Relaxed structures from a DFT study of ZnO (P63mc) with F on 6.25% of the O sites (2.6×10²¹ cm⁻³); periodic array of neutral dopants, at the undoped r2SCAN lattice

They can include metastable forms, forms that only their symmetry keeps from distorting, and reference structures, such as a clean host or a free molecule. Many lattices were held, and may come from another functional.

A doped cell (Zn16O15F), relaxed in r2SCAN on the undoped crystal's lattice:
{"group": "P3m1", "cell": {"a": 6.471, "c": 10.423}, "sites": [["F", "1c", "2/3", "1/3", 0.6876], ["O", "1b", "1/3", "2/3", 0.4391], ["O", "1b", "1/3", "2/3", 0.9408], ["O", "1c", "2/3", "1/3", 0.192], ["O", "3d", 0.1668, 0.3336, 0.1905], ["O", "3d", 0.1678, 0.3357, 0.6884], ["O", "3d", 0.3314, 0.1657, 0.4402], ["O", "3d", 0.3343, 0.1672, 0.9399], ["Zn", "1b", "1/3", "2/3", 0.2497], ["Zn", "1b", "1/3", "2/3", 0.7528], ["Zn", "1c", "2/3", "1/3", 0.0026], ["Zn", "1c", "2/3", "1/3", 0.4786], ["Zn", "3d", 0.1676, 0.3351, 0.0023], ["Zn", "3d", 0.1677, 0.3354, 0.498], ["Zn", "3d", 0.3105, 0.1553, 0.7549], ["Zn", "3d", 0.331, 0.1655, 0.2486]]}
